Relaxed structures: ScNbSi

Films of ScNbSi were cut with (001) or (100) faces. Each has the bulk's composition, and bare surfaces. Indices refer to the conventional cell of the ordered crystal (P4/nmm). The in-plane lattice was held at the bulk's, and all atoms relaxed.

The (001) surface of ScNbSi (P4/nmm), 14.6 Å film, relaxed in r2SCAN (VASP):
12
Lattice="3.895 0 0 0 3.895 0 0 0 25.4933" pbc="T T F"
Sc 0 1.947 6.58
Si 1.947 0 7.152
Nb 0 0 9.055
Nb 1.947 1.947 9.055
Si 0 1.947 10.969
Sc 1.947 0 11.696
Sc 0 1.947 13.798
Si 1.947 0 14.524
Nb 0 0 16.439
Nb 1.947 1.947 16.439
Si 0 1.947 18.341
Sc 1.947 0 18.913

The (001) surface of ScNbSi (P4/nmm), 14.6 Å film, relaxed in PBEsol (GPAW):
12
Lattice="3.8489 0 0 0 3.8489 0 0 0 25.4933" pbc="T T F"
Sc 0 1.924 6.607
Si 1.924 0 7.178
Nb 0 0 9.073
Nb 1.924 1.924 9.073
Si 0 1.924 10.987
Sc 1.924 0 11.711
Sc 0 1.924 13.782
Si 1.924 0 14.506
Nb 0 0 16.42
Nb 1.924 1.924 16.42
Si 0 1.924 18.315
Sc 1.924 0 18.887
